Tetragonal HfTi3Se8 from first principles

This crystal was derived from HfZr3O8 (I-42m; itself made from ZrO2 by substitution) by replacing O by Se, then replacing Zr by Ti.

PBEsol: plane-wave DFT (VASP), gave the structure
MACE-MPA-0: machine-learned potential, relaxed for itself

Computing times, on virtual CPUs of a shared server
Method | k-points | One run
PBEsol (VASP) | 7×7×7 | 3.5 min on 4 CPUs
MACE-MPA-0 | n/a | under 1 s on 1 CPU
One run is the wall time to compute the 12-atom cell from scratch, at fixed geometry with those k-points, plus any analysis of its bands, orbitals and charges, which differs between methods.

A machine-learned potential finds that this structure, once disturbed, distorts and gains at least 136 meV per atom.

The crystal is tetragonal (I-42m). Its primitive cell in extended XYZ format, in Å:
12
Lattice="-3.1442 -3.1442 6.5251 3.1442 3.1442 6.5251 -3.1442 3.1442 -6.5251" pbc="T T T"
Se -1.281 -1.281 8.637
Se 1.697 1.697 5.234
Se -1.864 1.864 -2.112
Se -1.697 1.697 7.816
Se 1.281 1.281 8.637
Se -1.697 -1.697 5.234
Se -1.281 1.281 4.413
Se -1.447 1.447 1.291
Ti 0 0 0
Ti -3.144 0 3.263
Ti 0 3.144 3.263
Hf 0 0 6.525

Hf has 8 Se at 2.73 to 2.78 Å.

Property | PBEsol | MACE-MPA-0
Formation energy (eV/atom) | −0.866 | −0.833
Volume per atom (Å³) | 21.50 | 22.34

It has no band gap in PBEsol.

At 0 K, MACE-MPA-0 finds it unstable, with imaginary vibration at the zone centre (down to 46i cm⁻¹).